Relaxed structures from a DFT study of P on Nb's site in LiNbO3 (R3c)

They can include metastable forms and reference structures, such as a clean host or a free molecule. Learned potentials proposed many of the starting structures, and made any amorphous part.

A periodic cell (Li16Nb15O48P, charge +3, atomic moments summing to 0.9 μB), relaxed in r2SCAN:
80
Lattice="-5.1376 -8.8986 0 -10.2753 0 0 -5.1376 -2.9662 -9.2559" pbc="T T T"
Li -12.81 -7.249 -9.237
Li -5.263 -3.027 -9.244
Li -7.753 -7.445 -9.136
Li -10.28 -3.012 -9.125
Nb -12.98 -10.077 -8.594
Nb -17.995 -10.408 -8.501
Nb -15.404 -5.99 -8.528
Nb -10.273 -5.904 -8.502
O -7.335 -3.117 -8.499
O -14.626 -4.399 -7.787
O -14.382 -7.341 -7.65
O -14.549 -10.477 -7.62
O -17.387 -8.862 -7.599
O -9.28 -7.235 -7.573
O -11.949 -6.115 -7.626
O -6.777 -6.109 -7.63
O -9.64 -4.343 -7.622
O -11.873 -2.802 -7.579
O -12.069 -8.845 -7.537
O -9.502 -10.661 -7.393
Li -7.637 -4.377 -6.983
Li -12.845 -4.443 -6.948
Li -15.457 -8.873 -6.844
Li -10.235 -8.795 -6.839
O -5.766 -3.699 -6.298
Nb -12.836 -7.399 -6.183
Nb -7.678 -7.363 -6.183
Nb -10.236 -2.939 -6.178
P -4.805 -2.512 -6.063
O -13.556 -5.795 -5.356
O -8.508 -3.124 -5.354
O -10.776 -10.373 -5.276
O -16.052 -10.296 -5.303
O -13.797 -8.74 -5.289
O -8.685 -8.685 -5.255
O -16.282 -7.586 -5.32
O -11.171 -7.577 -5.269
O -8.264 -5.743 -5.333
O -11.275 -4.281 -5.317
O -13.799 -2.945 -5.338
Li -10.25 -5.911 -4.775
Li -17.901 -10.279 -4.614
Li -7.603 -1.482 -4.606
Li -15.391 -6.008 -4.51
Nb -12.896 -4.498 -3.957
Nb -15.397 -8.886 -3.859
Nb -10.234 -8.824 -3.822
Nb -7.843 -4.377 -3.822
O -6.676 -5.7 -3.109
O -12.131 -2.917 -3.08
O -6.798 -9.077 -2.979
O -11.928 -9.042 -2.996
O -14.751 -7.3 -3.011
O -9.546 -7.288 -2.957
O -11.918 -5.81 -2.977
O -4.252 -4.559 -3.044
O -7.012 -2.863 -3.039
O -9.255 -1.333 -2.992
O -9.451 -4.559 -2.948
O -4.13 -1.26 -2.866
Li -7.603 -7.357 -2.418
Li -12.943 -7.453 -2.296
Li -10.237 -2.892 -2.26
Li -5.181 -2.923 -2.268
Nb -2.483 -1.699 -1.686
Nb -10.415 -5.942 -1.589
Nb -5.159 -5.882 -1.567
Nb -7.697 -1.448 -1.564
O -11.108 -1.764 -0.78
O -13.56 -8.817 -0.655
O -6.214 -7.199 -0.73
O -8.648 -6.021 -0.704
O -11.009 -4.43 -0.668
O -5.828 -4.336 -0.698
O -3.537 -2.882 -0.677
O -8.685 -2.829 -0.699
O -6.028 -1.63 -0.68
O -11.296 -7.309 -0.612
O -13.803 -6.128 -0.615
O -8.238 -8.972 -0.44

A periodic cell (Li38Nb37O114P), relaxed in r2SCAN:
190
Lattice="7.7065 10.3818 4.6279 12.8441 -1.4831 -4.6279 -5.1376 11.8649 -4.6279" pbc="T T T"
Li 7.868 10.371 -8.991
O 8.49 8.856 -7.876
O 8.642 11.932 -7.85
O 6.496 10.564 -7.336
Li 5.198 8.875 -6.878
Li 10.087 9.069 -6.922
Li 7.756 13.366 -6.943
Nb 10.247 5.953 -6.257
Nb 2.556 10.364 -6.225
Nb 10.283 14.824 -6.239
P 7.32 10.482 -5.933
O 8.827 10.33 -5.711
O 12.165 3.017 -5.355
O 9.295 4.576 -5.353
O 6.836 5.765 -5.357
O 11.922 5.778 -5.356
O 9.534 7.511 -5.379
O 1.571 9.009 -5.355
O 11.703 9.085 -5.378
O -0.883 10.193 -5.367
O 1.881 11.926 -5.372
O 12.123 11.941 -5.355
O 4.132 13.473 -5.365
O 9.229 13.472 -5.385
O 6.798 14.624 -5.352
O 9.597 16.381 -5.36
O 11.851 17.913 -5.353
O 4.488 7.496 -5.342
O 6.675 9.198 -5.335
O 4.214 10.212 -5.308
O 6.878 11.806 -5.274
O 11.937 14.662 -5.335
Li 10.126 11.816 -4.75
Li 7.663 7.509 -4.661
Li 10.279 2.976 -4.622
Li 2.561 7.412 -4.618
Li 12.819 7.447 -4.638
Li -0.023 11.869 -4.632
Li 5.051 11.889 -4.56
Li 7.71 16.315 -4.627
Li 12.849 16.309 -4.612
Nb 10.394 0.006 -3.888
Nb 7.725 4.468 -3.924
Nb 12.827 4.464 -3.926
Nb 10.242 8.819 -3.923
Nb -0.031 8.915 -3.907
Nb 5.082 8.918 -3.879
Nb 12.839 13.337 -3.907
Nb -2.562 13.416 -3.947
Nb 2.543 13.357 -3.928
Nb 7.688 13.369 -3.913
Nb 10.294 17.782 -3.909
Nb 15.437 17.767 -3.938
O 10.859 10.453 -3.156
O 5.84 1.551 -3.084
O 3.581 3.095 -3.085
O 8.715 3.082 -3.052
O 6.045 4.29 -3.071
O 3.24 6.006 -3.051
O 6.12 7.548 -3.067
O 8.542 8.745 -3.078
O 13.694 8.722 -3.058
O 8.673 11.986 -3.069
O 3.251 14.888 -3.06
O -1.837 14.967 -3.058
O 0.991 16.434 -3.065
O 6.138 16.438 -3.051
O 16.426 16.366 -3.059
O 3.467 17.609 -3.057
O 8.749 -0.225 -2.995
O 11.001 1.548 -3.025
O 13.835 3.128 -3.044
O 11.159 4.272 -3.038
O 8.406 5.996 -3.036
O 13.506 6.015 -3.043
O 0.975 7.547 -3.041
O 11.21 7.539 -3.021
O -1.692 8.734 -3.034
O 3.414 8.749 -3.023
O 0.664 10.446 -3.029
O 5.786 10.437 -2.991
O 16.104 10.434 -3.021
O -1.585 12.019 -3.038
O 3.542 12.004 -3.037
O 13.844 11.988 -3.02
O 16.332 13.149 -3.01
O 0.874 13.185 -3.042
O 6.014 13.179 -3.03
O 11.165 13.183 -3.032
O 8.39 14.874 -3.035
O 13.535 14.88 -3.036
O 11.272 16.426 -3.033
O 8.605 17.618 -3.043
O 13.733 17.622 -3.022
O 10.982 19.321 -3.02
Li 7.734 1.474 -2.315
Li -0.002 5.937 -2.309
Li 5.129 5.944 -2.318
Li 10.267 5.919 -2.271
Li 15.414 5.936 -2.297
Li 2.529 10.414 -2.279
Li 7.686 10.395 -2.306
Li 12.803 10.383 -2.344
Li 5.129 14.843 -2.298
Li 10.284 14.835 -2.293
Li 15.421 14.807 -2.307
Li -0.004 14.853 -2.299
Li 7.715 19.294 -2.306
Nb 0.036 2.969 -1.607
Nb 5.151 2.982 -1.632
Nb 10.253 2.98 -1.599
Nb 2.542 7.421 -1.599
Nb 7.697 7.43 -1.613
Nb 12.884 7.417 -1.583
Nb 18.013 7.395 -1.599
Nb 15.448 11.846 -1.581
Nb -0.058 11.894 -1.629
Nb 5.122 11.877 -1.587
Nb 10.259 11.861 -1.64
Nb 2.566 16.296 -1.608
Nb 7.697 16.329 -1.602
Nb 12.873 16.334 -1.616
Nb 5.126 20.753 -1.599
O 1.924 0.066 -0.75
O 4.192 1.61 -0.79
O 1.75 2.854 -0.835
O 4.46 4.532 -0.757
O 12.161 8.963 -0.751
O 11.95 11.655 -0.78
O 1.856 17.823 -0.776
O 4.163 19.331 -0.812
O 1.697 20.543 -0.76
O 6.827 2.804 -0.748
O 9.591 4.518 -0.73
O 1.554 6.057 -0.734
O 6.708 6.069 -0.745
O 11.856 6.057 -0.741
O 9.373 7.249 -0.735
O 4.225 7.254 -0.735
O 14.539 7.264 -0.709
O 1.863 8.957 -0.711
O 7.01 8.965 -0.73
O 4.109 10.518 -0.716
O 9.271 10.504 -0.747
O 14.459 10.488 -0.718
O 19.615 10.482 -0.684
O 1.612 11.679 -0.716
O 6.799 11.697 -0.72
O 4.436 13.411 -0.709
O 9.596 13.397 -0.746
O 14.76 13.394 -0.729
O 1.561 14.936 -0.733
O 6.715 14.951 -0.73
O 11.855 14.976 -0.739
O 4.243 16.117 -0.728
O 9.381 16.14 -0.742
O 7.012 17.852 -0.72
O 17.406 8.916 -0.61
O 17.124 11.626 -0.643
Li 2.581 4.484 0.004
Li 7.703 4.465 0.01
Li 5.12 8.909 0.02
Li 10.279 8.91 0.007
Li 15.474 8.904 0.04
Li 2.548 13.343 0.022
Li 7.714 13.349 0.011
Li 12.846 13.351 -0.028
Li 5.127 17.771 -0.005
Nb 5.127 5.928 0.7
Nb 10.28 5.951 0.713
Nb 2.549 10.387 0.715
Nb 7.704 10.381 0.711
Nb 12.846 10.389 0.695
Nb 5.153 14.829 0.719
Nb 10.283 14.84 0.693
O 3.457 5.781 1.587
O 5.817 7.48 1.564
O 10.985 7.485 1.559
O 3.543 9.046 1.613
O 8.709 9.021 1.569
O 13.875 9.037 1.569
O 6.024 10.209 1.592
O 11.186 10.197 1.57
O 8.394 11.922 1.576
O 6.137 13.463 1.601
O 8.596 14.655 1.561
O 5.831 16.372 1.593
Li 7.71 7.404 2.309
Li 5.165 11.856 2.333
Li 10.3 11.865 2.3

A periodic cell (Li38Nb37O114P, charge +2), relaxed in r2SCAN:
190
Lattice="7.7065 10.3818 4.6279 12.8441 -1.4831 -4.6279 -5.1376 11.8649 -4.6279" pbc="T T T"
Li 7.798 10.295 -9.128
O 8.493 8.833 -7.912
O 8.648 11.72 -7.606
O 6.256 10.566 -7.465
Li 10.182 8.894 -7.067
Li 5.122 8.839 -6.992
Li 7.725 13.423 -6.93
O 8.646 10.804 -6.439
Nb 10.274 5.963 -6.272
Nb 10.269 14.832 -6.252
Nb 2.571 10.368 -6.241
P 7.051 10.634 -6.147
O 12.171 3.017 -5.359
O 9.295 4.602 -5.35
O 6.85 5.778 -5.357
O 11.938 5.774 -5.354
O 4.539 7.529 -5.371
O 9.583 7.58 -5.415
O 11.755 9.063 -5.358
O 6.878 9.34 -5.378
O -0.88 10.184 -5.372
O 4.26 10.211 -5.353
O 1.902 11.92 -5.371
O 6.734 11.906 -5.381
O 12.141 11.93 -5.366
O 4.115 13.481 -5.358
O 9.237 13.472 -5.395
O 6.814 14.633 -5.362
O 11.947 14.65 -5.354
O 9.603 16.366 -5.356
O 11.86 17.904 -5.355
O 1.595 9.011 -5.35
Li 2.593 7.394 -4.65
Li 12.901 7.41 -4.651
Li 7.709 7.553 -4.689
Li 0.063 11.808 -4.665
Li 10.29 3.03 -4.635
Li 10.296 12.004 -4.569
Li 7.712 16.315 -4.618
Li 12.855 16.32 -4.633
Li 5.003 11.914 -4.52
Nb 10.22 0.135 -4.034
Nb -2.364 13.368 -4.043
Nb 15.433 17.745 -3.954
Nb 7.753 4.479 -3.94
Nb 12.834 4.461 -3.924
Nb 10.347 8.74 -3.871
Nb 0.006 8.901 -3.925
Nb 5.092 8.945 -3.903
Nb 2.545 13.351 -3.917
Nb 7.687 13.38 -3.915
Nb 12.85 13.379 -3.949
Nb 10.299 17.769 -3.904
O 10.889 10.427 -3.159
O 5.823 1.544 -3.086
O 3.566 3.073 -3.061
O 8.707 3.087 -3.057
O 13.852 3.101 -3.054
O 6.041 4.294 -3.061
O 3.257 6.005 -3.065
O 6.181 7.59 -3.125
O -1.675 8.718 -3.055
O 8.611 8.734 -3.1
O 13.706 8.692 -3.065
O 8.692 11.958 -3.136
O 0.857 13.164 -3.054
O 11.175 13.164 -3.073
O -1.842 14.895 -3.056
O 3.252 14.88 -3.058
O 1.001 16.428 -3.083
O 16.434 16.372 -3.054
O 3.472 17.594 -3.069
O 8.651 -0.198 -3.039
O 10.982 1.556 -3.05
O 11.171 4.264 -3.044
O 8.426 5.986 -3.035
O 13.544 5.985 -3.035
O 11.262 7.432 -2.984
O 0.999 7.541 -3.043
O 3.465 8.749 -3.025
O 0.666 10.446 -3.036
O 16.097 10.427 -3.036
O 5.804 10.464 -3.017
O -1.619 11.973 -3.027
O 3.544 12.003 -3.033
O 13.835 11.976 -3.048
O 6.023 13.184 -3.028
O 16.316 13.162 -3.043
O 8.399 14.861 -3.03
O 13.551 14.878 -3.04
O 6.145 16.427 -3.041
O 11.281 16.416 -3.028
O 8.616 17.603 -3.038
O 13.733 17.61 -3.043
O 10.974 19.324 -3.032
Li 7.708 10.38 -2.351
Li 7.703 1.473 -2.304
Li 0.011 5.916 -2.312
Li 15.446 5.914 -2.306
Li 5.151 5.994 -2.347
Li 2.552 10.399 -2.277
Li 12.802 10.355 -2.349
Li 0.024 14.849 -2.301
Li 5.133 14.835 -2.296
Li 10.302 14.821 -2.286
Li 15.445 14.822 -2.32
Li 7.714 19.28 -2.315
Li 10.275 5.87 -2.232
Nb 5.19 3.04 -1.687
Nb 15.338 11.868 -1.659
Nb -0.009 2.942 -1.597
Nb 10.26 2.955 -1.603
Nb 2.559 7.396 -1.605
Nb 7.716 7.434 -1.627
Nb 12.914 7.389 -1.568
Nb 18.009 7.392 -1.603
Nb 10.264 11.844 -1.645
Nb -0.013 11.879 -1.606
Nb 5.146 11.871 -1.582
Nb 2.584 16.302 -1.623
Nb 7.702 16.318 -1.595
Nb 12.888 16.332 -1.613
Nb 5.13 20.729 -1.607
O 4.203 1.586 -0.76
O 6.706 6.074 -0.773
O 4.247 7.234 -0.752
O 12.179 8.94 -0.752
O 9.278 10.498 -0.756
O 11.951 11.642 -0.793
O 9.612 13.389 -0.757
O 1.856 17.822 -0.795
O 4.165 19.31 -0.828
O 1.693 20.55 -0.766
O 1.921 0.046 -0.739
O 1.649 2.755 -0.656
O 6.809 2.792 -0.748
O 4.444 4.499 -0.749
O 9.607 4.508 -0.741
O 1.57 6.047 -0.733
O 11.883 6.04 -0.716
O 9.384 7.235 -0.739
O 14.568 7.244 -0.705
O 17.36 8.931 -0.668
O 1.894 8.954 -0.734
O 7.027 8.966 -0.75
O 4.128 10.515 -0.716
O 14.453 10.49 -0.73
O 19.593 10.46 -0.683
O 1.638 11.68 -0.714
O 6.819 11.7 -0.717
O 17.101 11.702 -0.726
O 4.455 13.413 -0.716
O 14.744 13.408 -0.744
O 1.568 14.936 -0.749
O 6.728 14.949 -0.71
O 11.875 14.976 -0.731
O 4.25 16.12 -0.731
O 9.389 16.125 -0.735
O 7.028 17.849 -0.721
Li 2.552 4.462 0.016
Li 7.715 4.469 0.002
Li 5.139 8.895 -0.001
Li 10.283 8.893 0.006
Li 15.451 8.882 0.032
Li 2.577 13.345 -0.018
Li 7.731 13.339 0.015
Li 12.837 13.335 -0.045
Li 5.143 17.773 -0.012
Nb 5.143 5.928 0.692
Nb 10.293 5.932 0.708
Nb 2.57 10.362 0.718
Nb 7.706 10.372 0.706
Nb 12.841 10.369 0.694
Nb 5.149 14.83 0.717
Nb 10.284 14.832 0.695
O 3.47 5.747 1.578
O 5.82 7.471 1.56
O 10.985 7.473 1.556
O 3.555 9.015 1.599
O 8.713 9.016 1.565
O 13.86 9.022 1.58
O 6.027 10.193 1.573
O 11.181 10.188 1.567
O 8.394 11.916 1.586
O 6.13 13.459 1.61
O 8.627 14.626 1.599
O 5.835 16.372 1.606
Li 10.271 11.83 2.243
Li 7.716 7.395 2.295
Li 5.134 11.835 2.253

A periodic cell (Li38Nb37O114P, charge +4), relaxed in r2SCAN:
190
Lattice="7.7065 10.3818 4.6279 12.8441 -1.4831 -4.6279 -5.1376 11.8649 -4.6279" pbc="T T T"
O 8.264 8.988 -7.714
O 8.559 11.643 -7.505
Li 5.084 8.903 -7.098
Li 10.241 8.898 -6.931
Li 7.707 13.452 -6.942
O 7.338 9.572 -6.706
Nb 2.595 10.361 -6.252
Nb 10.273 5.969 -6.249
P 8.167 10.888 -6.22
Nb 10.253 14.831 -6.245
O 4.374 10.162 -5.464
O 9.372 10.391 -5.456
O 12.136 3.041 -5.351
O 9.258 4.605 -5.367
O 6.822 5.756 -5.354
O 4.547 7.542 -5.38
O 9.561 7.537 -5.409
O 11.805 9.043 -5.359
O -0.893 10.216 -5.353
O 7.155 11.696 -5.433
O 1.916 11.91 -5.358
O 12.164 11.937 -5.361
O 4.149 13.454 -5.353
O 9.27 13.454 -5.365
O 6.816 14.6 -5.353
O 11.943 14.637 -5.367
O 9.574 16.36 -5.353
O 11.857 17.865 -5.37
O 11.922 5.768 -5.338
O 1.61 9.043 -5.326
Li 10.275 3.108 -4.677
Li 5.235 11.816 -4.679
Li 2.529 7.373 -4.634
Li 12.841 7.432 -4.614
Li 0.052 11.829 -4.632
Li 7.672 16.32 -4.625
Li 12.772 16.262 -4.62
Li 7.787 7.299 -4.533
Li 10.336 11.9 -4.546
Nb 15.326 17.593 -4.065
Nb 10.139 0.278 -4.024
Nb -2.44 13.338 -4.029
Nb 7.732 4.432 -3.932
Nb 12.808 4.458 -3.907
Nb -0.007 8.913 -3.905
Nb 4.97 8.921 -3.883
Nb 10.278 8.88 -3.921
Nb 2.568 13.287 -3.931
Nb 7.751 13.38 -3.893
Nb 12.819 13.383 -3.944
Nb 10.251 17.766 -3.92
O 13.18 20.56 -3.94
O 6.146 7.607 -3.165
O 8.719 3.062 -3.059
O 3.235 6.032 -3.06
O 8.384 5.983 -3.062
O 8.557 8.729 -3.118
O 5.822 10.431 -3.111
O 10.923 10.449 -3.067
O 13.819 11.968 -3.056
O 6.042 13.115 -3.11
O 0.886 13.158 -3.053
O 16.293 13.158 -3.067
O 3.265 14.867 -3.059
O 13.533 14.902 -3.052
O 0.986 16.408 -3.093
O 16.393 16.415 -3.058
O 13.742 17.642 -3.054
O 10.895 19.335 -3.055
O 8.581 -0.118 -3.035
O 5.809 1.544 -3.048
O 11.027 1.526 -2.977
O 3.545 3.088 -3.041
O 13.833 3.103 -3.036
O 6.027 4.271 -3.045
O 11.143 4.26 -3.028
O 13.494 6.001 -3.035
O 0.972 7.547 -3.02
O 11.225 7.557 -3.019
O -1.694 8.735 -3.042
O 13.722 8.72 -3.031
O 3.382 8.783 -2.991
O 16.112 10.422 -3.015
O 0.668 10.453 -3.029
O -1.605 11.977 -3.039
O 3.54 11.952 -3.037
O 8.711 11.991 -3.031
O 11.183 13.178 -3.036
O -1.928 14.868 -3.046
O 8.406 14.877 -3.01
O 6.132 16.437 -3.045
O 11.277 16.444 -3.03
O 3.45 17.613 -3.048
O 8.586 17.608 -3.036
Li 5.142 5.988 -2.402
Li 7.691 10.383 -2.357
Li 7.683 1.48 -2.283
Li -0.036 5.928 -2.313
Li 10.256 5.934 -2.276
Li 15.374 5.926 -2.308
Li 12.779 10.361 -2.325
Li -0.011 14.812 -2.304
Li 5.182 14.792 -2.335
Li 10.287 14.839 -2.257
Li 15.431 14.816 -2.297
Li 7.695 19.293 -2.299
Li 2.519 10.411 -2.222
Nb 5.188 2.974 -1.691
Nb 15.284 11.869 -1.683
Nb 2.61 16.212 -1.677
Nb -0.029 2.977 -1.6
Nb 10.259 2.977 -1.568
Nb 2.514 7.379 -1.566
Nb 7.692 7.437 -1.629
Nb 12.853 7.411 -1.591
Nb -0.006 11.873 -1.596
Nb 5.143 11.851 -1.621
Nb 10.259 11.855 -1.586
Nb 7.689 16.335 -1.584
Nb 12.861 16.311 -1.6
Nb 5.129 20.781 -1.583
O 1.733 20.473 -0.864
O 4.403 4.473 -0.752
O 6.673 6.058 -0.809
O 17.072 11.748 -0.776
O 4.473 13.402 -0.76
O 1.828 17.788 -0.761
O 1.831 0.058 -0.692
O 4.147 1.591 -0.72
O 1.624 2.758 -0.678
O 6.801 2.778 -0.744
O 9.58 4.508 -0.712
O 1.546 6.022 -0.705
O 11.829 6.064 -0.725
O 4.221 7.233 -0.748
O 9.349 7.238 -0.735
O 14.522 7.225 -0.729
O 1.879 8.94 -0.686
O 7.01 8.962 -0.741
O 12.16 8.956 -0.708
O 4.138 10.505 -0.722
O 9.282 10.498 -0.712
O 14.448 10.49 -0.713
O 19.512 10.535 -0.722
O 1.661 11.676 -0.706
O 6.81 11.673 -0.737
O 11.96 11.667 -0.739
O 9.605 13.41 -0.714
O 14.717 13.407 -0.738
O 1.578 14.937 -0.745
O 6.701 14.958 -0.735
O 11.856 14.988 -0.71
O 4.239 16.146 -0.737
O 9.372 16.133 -0.724
O 7.027 17.88 -0.717
O 4.161 19.431 -0.647
O 17.43 8.791 -0.508
Li 5.129 8.891 -0.096
Li 2.494 4.417 0.017
Li 7.702 4.469 -0.031
Li 10.247 8.891 0.016
Li 2.589 13.342 -0.034
Li 7.694 13.346 0.003
Li 12.81 13.346 -0.025
Li 5.161 17.8 0.018
Li 15.377 8.848 0.07
Nb 5.085 5.807 0.606
Nb 10.278 5.944 0.723
Nb 2.559 10.381 0.726
Nb 7.691 10.383 0.712
Nb 12.82 10.362 0.707
Nb 5.13 14.838 0.706
Nb 10.253 14.842 0.725
O 5.848 7.413 1.495
O 3.462 5.741 1.582
O 10.936 7.482 1.612
O 8.711 9.031 1.586
O 13.852 9.037 1.611
O 6.019 10.183 1.607
O 11.17 10.219 1.619
O 8.357 11.927 1.594
O 6.128 13.479 1.577
O 8.592 14.663 1.608
O 5.799 16.384 1.59
O 3.562 9.039 1.652
Li 7.752 7.403 2.202
Li 5.178 11.877 2.197
Li 10.235 11.881 2.246
Nb 5.216 8.646 2.853
Li 7.581 10.312 4.53

A periodic cell (Li38Nb37O114P, charge -2), relaxed in r2SCAN:
190
Lattice="7.7065 10.3818 4.6279 12.8441 -1.4831 -4.6279 -5.1376 11.8649 -4.6279" pbc="T T T"
Li 7.704 10.374 -8.759
O 8.564 8.821 -7.82
O 5.931 10.417 -7.817
O 8.626 11.897 -7.817
Li 5.21 8.904 -6.93
Li 10.232 8.957 -6.929
Li 7.67 13.264 -6.919
Nb 10.255 5.944 -6.239
Nb 2.592 10.389 -6.239
Nb 10.273 14.801 -6.24
P 7.708 10.378 -5.83
O 12.174 3.027 -5.36
O 11.941 5.756 -5.36
O 1.584 9.025 -5.359
O -0.894 10.189 -5.359
O 9.595 16.357 -5.36
O 11.842 17.924 -5.359
O 9.295 4.563 -5.345
O 6.837 5.764 -5.349
O 4.514 7.513 -5.346
O 9.575 7.473 -5.334
O 11.786 9.048 -5.346
O 4.255 10.215 -5.335
O 1.875 11.913 -5.345
O 12.14 11.934 -5.35
O 4.145 13.44 -5.349
O 9.291 13.449 -5.333
O 6.821 14.578 -5.346
O 11.951 14.663 -5.346
O 9.187 10.245 -5.151
O 7.085 11.73 -5.157
O 6.851 9.168 -5.149
Li 10.288 2.95 -4.613
Li 2.597 7.435 -4.616
Li 7.706 7.444 -4.598
Li 12.812 7.427 -4.617
Li 5.166 11.848 -4.6
Li 10.252 11.845 -4.599
Li -0.019 11.859 -4.614
Li 7.711 16.276 -4.617
Li 12.85 16.329 -4.614
Nb 10.244 -0.034 -3.932
Nb 7.72 4.445 -3.918
Nb 12.842 4.446 -3.926
Nb 0.001 8.897 -3.927
Nb 5.165 8.919 -3.901
Nb 10.24 8.908 -3.902
Nb 2.561 13.334 -3.918
Nb 7.713 13.309 -3.9
Nb -2.582 13.386 -3.932
Nb 12.838 13.357 -3.918
Nb 10.275 17.792 -3.927
Nb 15.455 17.782 -3.932
O 8.53 -0.168 -3.054
O 5.836 1.542 -3.05
O 3.586 3.099 -3.062
O 6.039 4.281 -3.055
O 16.073 10.451 -3.062
O 13.822 11.985 -3.055
O 16.295 13.178 -3.051
O -1.84 14.939 -3.055
O 3.259 14.873 -3.055
O 0.989 16.418 -3.051
O 16.428 16.366 -3.053
O 3.461 17.589 -3.063
O 10.95 1.529 -3.016
O 8.694 3.072 -3.039
O 13.837 3.096 -3.033
O 11.174 4.259 -3.039
O 3.266 6.004 -3.042
O 8.395 5.978 -3.023
O 13.522 5.993 -3.049
O 1.001 7.536 -3.048
O 6.131 7.529 -3.017
O 11.255 7.536 -3.027
O -1.667 8.712 -3.034
O 3.47 8.729 -3.026
O 8.607 8.695 -2.965
O 13.716 8.721 -3.042
O 0.672 10.437 -3.039
O 5.797 10.442 -2.965
O 10.963 10.44 -3.017
O -1.58 11.995 -3.016
O 3.55 11.984 -3.022
O 8.713 12 -2.963
O 0.885 13.179 -3.04
O 6.025 13.168 -3.018
O 11.173 13.176 -3.023
O 8.395 14.873 -3.026
O 13.541 14.887 -3.039
O 6.137 16.412 -3.042
O 11.273 16.443 -3.039
O 8.596 17.608 -3.049
O 13.748 17.614 -3.016
O 10.948 19.328 -3.033
Li 7.699 1.478 -2.302
Li 0.006 5.933 -2.298
Li 5.14 5.931 -2.295
Li 10.278 5.913 -2.293
Li 15.408 5.933 -2.298
Li 2.553 10.386 -2.292
Li 7.706 10.378 -2.276
Li 12.843 10.38 -2.296
Li 0.001 14.837 -2.303
Li 5.138 14.826 -2.296
Li 10.29 14.839 -2.292
Li 15.42 14.822 -2.301
Li 7.706 19.27 -2.298
Nb 10.286 2.915 -1.618
Nb 0.013 2.951 -1.594
Nb 5.149 2.972 -1.61
Nb 2.576 7.427 -1.608
Nb 7.699 7.404 -1.582
Nb 12.828 7.411 -1.609
Nb 17.986 7.43 -1.594
Nb -0.046 11.877 -1.619
Nb 5.135 11.872 -1.582
Nb 10.287 11.859 -1.581
Nb 15.4 11.867 -1.61
Nb 2.571 16.297 -1.61
Nb 7.715 16.298 -1.608
Nb 12.882 16.344 -1.618
Nb 5.121 20.754 -1.595
O 4.185 1.598 -0.771
O 1.735 2.828 -0.811
O 17.232 8.983 -0.811
O 17.072 11.721 -0.771
O 1.863 17.82 -0.772
O 4.153 19.325 -0.812
O 1.917 0.051 -0.727
O 6.832 2.788 -0.739
O 4.458 4.518 -0.738
O 9.619 4.478 -0.736
O 6.716 6.029 -0.717
O 11.858 6.031 -0.732
O 1.582 6.06 -0.73
O 4.248 7.24 -0.725
O 9.381 7.217 -0.712
O 14.51 7.234 -0.732
O 7.019 8.95 -0.703
O 1.866 8.958 -0.731
O 12.155 8.953 -0.724
O 4.131 10.51 -0.711
O 9.29 10.499 -0.701
O 14.407 10.496 -0.738
O 19.545 10.529 -0.727
O 1.641 11.674 -0.737
O 6.812 11.691 -0.702
O 11.97 11.697 -0.716
O 4.436 13.413 -0.717
O 9.609 13.41 -0.712
O 14.719 13.418 -0.738
O 1.57 14.933 -0.738
O 6.718 14.943 -0.725
O 11.86 14.986 -0.736
O 4.256 16.124 -0.739
O 9.396 16.149 -0.731
O 7.028 17.844 -0.731
O 1.658 20.56 -0.726
Li 7.726 4.434 0.007
Li 2.585 4.462 0.003
Li 5.125 8.901 0.029
Li 10.278 8.883 0.028
Li 15.392 8.9 0.003
Li 2.548 13.335 0.008
Li 7.718 13.354 0.029
Li 12.846 13.37 0.008
Li 5.145 17.775 0.004
Nb 5.135 5.926 0.719
Nb 10.283 5.912 0.706
Nb 2.55 10.38 0.707
Nb 7.706 10.378 0.726
Nb 12.848 10.378 0.719
Nb 5.135 14.832 0.718
Nb 10.285 14.844 0.707
O 3.461 5.769 1.591
O 5.817 7.474 1.581
O 10.97 7.457 1.567
O 3.545 9.014 1.568
O 8.697 9.007 1.586
O 13.821 9.007 1.592
O 6.023 10.207 1.586
O 11.167 10.195 1.581
O 8.399 11.922 1.587
O 6.137 13.469 1.581
O 8.606 14.666 1.568
O 5.837 16.361 1.591
Li 7.706 7.39 2.322
Li 5.118 11.874 2.323
Li 10.296 11.875 2.323
